Relaxed structures: GaBO2Te

In GaBO2Te, every Te atom was replaced by S or Se. Each began in the structure of GaBO2Te, and the atoms and the lattice relaxed within its symmetry.

GaBO2Se (Cc), held on the lattice of GaBO2Te, relaxed in PBEsol (VASP):
{"group": "Cc", "cell": {"a": 7.59, "b": 9.297, "c": 5.186, "beta": 125.66}, "sites": [["B", "4a", 0.0241, 0.0487, 0.1576], ["Ga", "4a", 0.101, 0.3561, 0.3036], ["O", "4a", 0.0838, 0.0023, 0.4607], ["O", "4a", 0.4228, 0.3132, 0.57], ["Se", "4a", 0.0849, 0.3867, 0.7581]]}
